Relaxed structures: Au6In

In Au6In, one In atom in 4 was replaced by Mg or Cd. All runs used one cell of 28 atoms, in which the atoms and the lattice relaxed.

Au6In (P4/mmm), relaxed in r2SCAN:
{"group": "P4/mmm", "cell": {"a": 4.074, "c": 8.165}, "sites": [["Au", "1a", 0, 0, 0], ["Au", "1d", 0.5, 0.5, 0.5], ["Au", "4i", 0, 0.5, 0.236], ["In", "1b", 0, 0, 0.5]]}

Au6In (P4/mmm), relaxed in PBEsol:
{"group": "P4/mmm", "cell": {"a": 4.028, "c": 8.127}, "sites": [["Au", "1a", 0, 0, 0], ["Au", "1d", 0.5, 0.5, 0.5], ["Au", "4i", 0, 0.5, 0.2359], ["In", "1b", 0, 0, 0.5]]}

Mg substituting for In in Au6In (P4/mmm), 1 in 4, relaxed in r2SCAN:
{"group": "I4/mmm", "cell": {"a": 8.077, "c": 16.504}, "sites": [["Au", "4d", 0, 0.5, 0.25], ["Au", "4e", 0, 0, 0.2489], ["Au", "8h", 0.2471, 0.2471, 0], ["Au", "16n", 0, 0.2485, 0.1302], ["Au", "16n", 0, 0.2497, 0.3675], ["In", "2b", 0, 0, 0.5], ["In", "4c", 0, 0.5, 0], ["Mg", "2a", 0, 0, 0]]}

Mg substituting for In in Au6In (P4/mmm), 1 in 4, relaxed in PBEsol:
{"group": "I4/mmm", "cell": {"a": 8.012, "c": 16.323}, "sites": [["Au", "4d", 0, 0.5, 0.25], ["Au", "4e", 0, 0, 0.2492], ["Au", "8h", 0.2471, 0.2471, 0], ["Au", "16n", 0, 0.2486, 0.1306], ["Au", "16n", 0, 0.2498, 0.3678], ["In", "2b", 0, 0, 0.5], ["In", "4c", 0, 0.5, 0], ["Mg", "2a", 0, 0, 0]]}

Cd substituting for In in Au6In (P4/mmm), 1 in 4, relaxed in r2SCAN:
{"group": "I4/mmm", "cell": {"a": 8.092, "c": 16.526}, "sites": [["Au", "4d", 0, 0.5, 0.25], ["Au", "4e", 0, 0, 0.2491], ["Au", "8h", 0.2495, 0.2495, 0.5], ["Au", "16n", 0, 0.2497, 0.3671], ["Au", "16n", 0, 0.2498, 0.1316], ["Cd", "2a", 0, 0, 0], ["In", "2b", 0, 0, 0.5], ["In", "4c", 0, 0.5, 0]]}

Cd substituting for In in Au6In (P4/mmm), 1 in 4, relaxed in PBEsol:
{"group": "I4/mmm", "cell": {"a": 8.026, "c": 16.334}, "sites": [["Au", "4d", 0, 0.5, 0.25], ["Au", "4e", 0, 0, 0.2494], ["Au", "8h", 0.25, 0.25, 0], ["Au", "16n", 0, 0.2497, 0.1317], ["Au", "16n", 0, 0.2499, 0.3675], ["Cd", "2a", 0, 0, 0], ["In", "2b", 0, 0, 0.5], ["In", "4c", 0, 0.5, 0]]}
